Crystal record: Ti3Mo3AgCu (R3)

This crystal was built from Ti3Mo3IrCu (R3; itself made from Mo3Pt by substitution) by replacing Ir by Ag.

r2SCAN: meta-GGA DFT, gave the structure
HSE06: hybrid DFT, relaxed for itself
PBEsol: plane-wave DFT, relaxed for itself
HSE12: hybrid DFT, relaxed for itself

Computing times, on virtual CPUs of a shared AMD EPYC server
Method | k-points | One run
r2SCAN | 8×8×8 | 1.7 min on 1 CPU
PBEsol | 8×8×8 | 81 s on 1 CPU
HSE06 | 7×7×7 | 2 min on 8 CPUs
HSE12 | 7×7×7 | 2.2 min on 8 CPUs
One run is the wall time to compute the 8-atom cell from scratch, at fixed geometry with those k-points, plus any analysis of its bands, orbitals and charges, which differs between methods.

HSE06 tends to make a metal's bands too wide and its moments too large, so a GGA is often nearer to measurement. HSE12 tends to make a metal's bands too wide and its moments too large, so a GGA is often nearer to measurement. HSE12 is a refit of the screened hybrid HSE06, with more exact exchange. The density of states is a broadened average over interpolated bands, and can be 20% or more from the value at the Fermi level itself.

The crystal is trigonal (R3). Its primitive cell in fractional coordinates:
a, b, c = 4.987, 4.987, 4.987 Å; α, β, γ = 89.35°, 89.35°, 89.35°
Ti 0.0094 0.7462 0.4909
Ti 0.4909 0.0094 0.7462
Ti 0.7462 0.4909 0.0094
Cu 0.5105 0.5105 0.5105
Mo 0.0132 0.255 0.4875
Mo 0.4875 0.0132 0.255
Mo 0.255 0.4875 0.0132
Ag 0.9873 0.9873 0.9873

In r2SCAN it is unstable against its elements.

Formation energy (eV/atom): r2SCAN gives 0.072, HSE06 gives 0.148, PBEsol gives 0.039
Volume per atom (Å³): r2SCAN gives 15.50, HSE06 gives 15.45, PBEsol gives 15.15, HSE12 gives 15.41
Bulk modulus (GPa): PBEsol gives 183
Density of states at E_F (states/eV per atom): r2SCAN gives 1.02, HSE06 gives 0.77, PBEsol gives 1.07, HSE12 gives 0.68
Shear modulus (GPa): PBEsol gives 69
Debye temperature from elasticity (K): PBEsol gives 391
Highest phonon at Γ (cm⁻¹): PBEsol gives 290

It has no band gap in r2SCAN, and the states at the Fermi level are mainly Mo d and Ti d. It has none in HSE06 or HSE12 either.